Relaxed structures: SrV3O8

Films of SrV3O8 with (110) faces were cut to different thicknesses. Each has the bulk's composition, and bare surfaces. Indices refer to the conventional cell of the ordered crystal (C2/m). The in-plane lattice was held at the bulk's, and all atoms relaxed.

The (110) surface of SrV3O8 (C2/m), 4.7 Å film, spin-polarized, relaxed in r2SCAN:
12
Lattice="7.1329 -0.0276 0 -0.132 5.1023 0 0 0 16.396" pbc="T T F"
O 3.722 4.087 6.686
O 6.451 4.837 6.672
V 5.112 0.041 7.315
O 4.95 1.767 7.543
O 2.121 1.769 7.594
Sr -0.012 3.018 8.198
V 3.555 3.005 8.198
O 4.988 4.24 8.802
O 2.159 4.242 8.853
V 2.129 0.866 9.081
O 0.658 1.172 9.724
O 3.387 1.922 9.71

The (110) surface of SrV3O8 (C2/m), 4.7 Å film, spin-polarized, relaxed in PBEsol:
12
Lattice="7.0354 0 0 -0.1104 5.1183 0 0 0 16.396" pbc="T T F"
O 3.667 4.125 6.674
O 6.384 4.849 6.672
V 5.024 0.049 7.318
O 2.109 1.804 7.587
O 4.875 1.793 7.55
Sr 0 3.028 8.198
V 3.518 3.028 8.198
O 2.16 4.263 8.846
O 4.926 4.252 8.809
V 2.121 0.889 9.078
O 0.651 1.208 9.724
O 3.368 1.932 9.722

The (110) surface of SrV3O8 (C2/m), 9.3 Å film, spin-polarized, relaxed in r2SCAN:
24
Lattice="7.1329 -0.0276 0 -0.132 5.1023 0 0 0 21.0681" pbc="T T F"
V 4.973 0.334 6.846
O 1.887 2.186 7.039
O 3.554 4.267 6.951
O 4.732 2.008 7.245
O 6.351 4.94 7.225
V 3.048 2.806 7.943
Sr 6.834 2.777 8.552
O 1.979 3.778 9.064
O 3.245 1.403 9.189
O 4.676 3.818 9.514
V 2.192 0.256 9.933
O 0.642 0.856 9.923
O 6.587 3.069 11.145
V 5.037 3.67 11.135
O 2.553 0.107 11.554
O 3.985 2.522 11.879
O 5.251 0.147 12.005
Sr 0.395 1.148 12.516
V 4.182 1.12 13.125
O 2.497 1.918 13.823
O 0.746 4.087 13.844
O 5.342 1.74 14.029
O 3.544 4.761 14.117
V 2.257 3.591 14.222

The (110) surface of SrV3O8 (C2/m), 9.3 Å film, spin-polarized, relaxed in PBEsol:
24
Lattice="7.0354 0 0 -0.1104 5.1183 0 0 0 21.0681" pbc="T T F"
V 4.935 0.353 6.821
O 1.872 2.232 7.045
O 3.554 4.308 6.968
O 6.322 4.944 7.195
O 4.71 2.018 7.263
V 3.045 2.834 7.956
Sr 6.769 2.833 8.571
O 1.974 3.821 9.068
O 3.204 1.437 9.202
O 4.637 3.83 9.504
V 2.16 0.277 9.933
O 0.604 0.869 9.918
O 6.542 3.097 11.15
V 4.986 3.689 11.135
O 2.509 0.136 11.564
O 3.941 2.529 11.866
O 5.171 0.145 12
Sr 0.377 1.133 12.497
V 4.101 1.132 13.112
O 2.436 1.949 13.805
O 0.713 4.14 13.873
O 5.274 1.734 14.024
O 3.481 4.776 14.1
V 2.211 3.613 14.247

The (110) surface of SrV3O8 (C2/m), 14.0 Å film, spin-polarized, relaxed in r2SCAN:
36
Lattice="7.1329 -0.0276 0 -0.132 5.1023 0 0 0 25.7403" pbc="T T F"
V 4.979 0.274 6.821
O 3.56 4.219 7.006
O 6.358 4.813 7.035
O 1.951 2.164 7.089
O 4.768 1.931 7.319
V 3.119 2.756 8.003
Sr 6.893 2.803 8.57
O 3.178 1.283 9.237
O 2.053 3.691 9.181
O 4.751 3.648 9.488
O 0.526 0.679 9.688
V 2.079 0.202 9.947
V 5.046 3.526 11.14
O 6.604 2.937 11.276
O 2.286 0.198 11.654
O 3.915 2.388 11.823
O 5.113 -0.02 11.93
Sr 0.108 0.935 12.87
V 3.675 0.921 12.87
O 2.237 1.862 13.811
O 3.302 4.556 13.918
O 5.063 1.644 14.086
O 0.613 4.007 14.465
V 2.171 3.418 14.6
V 5.27 1.639 15.793
O 6.824 1.162 16.053
O 2.466 3.296 16.252
O 4.171 0.559 16.503
O 5.164 3.253 16.559
Sr 0.324 4.141 17.171
V 4.098 4.188 17.738
O 2.45 5.013 18.421
O 0.859 2.131 18.705
O 3.657 2.724 18.735
O 5.266 4.78 18.651
V 2.371 1.568 18.919

The (110) surface of SrV3O8 (C2/m), 14.0 Å film, spin-polarized, relaxed in PBEsol:
36
Lattice="7.0354 0 0 -0.1104 5.1183 0 0 0 25.7403" pbc="T T F"
V 4.975 0.371 6.776
O 3.594 4.377 7.044
O 6.358 4.901 7.046
O 1.96 2.309 7.079
O 4.775 2.022 7.298
V 3.159 2.848 8.001
Sr 6.874 2.905 8.559
O 3.135 1.381 9.241
O 2.069 3.818 9.192
O 4.739 3.667 9.489
O 0.494 0.761 9.721
V 2.058 0.287 9.945
V 5.005 3.562 11.149
O 6.565 3.001 11.333
O 2.292 0.275 11.681
O 3.893 2.437 11.824
O 5.001 0.029 11.942
Sr 0.11 0.938 12.87
V 3.628 0.938 12.87
O 2.255 1.847 13.798
O 3.253 4.557 13.916
O 4.964 1.601 14.059
O 0.581 3.994 14.407
V 2.141 3.433 14.591
V 5.198 1.589 15.796
O 6.762 1.116 16.019
O 2.406 3.327 16.251
O 4.121 0.495 16.5
O 5.077 3.176 16.548
Sr 0.272 4.089 17.181
V 3.987 4.146 17.739
O 2.371 4.973 18.442
O 0.788 2.093 18.694
O 3.552 2.617 18.696
O 5.186 4.685 18.662
V 2.281 1.505 18.965
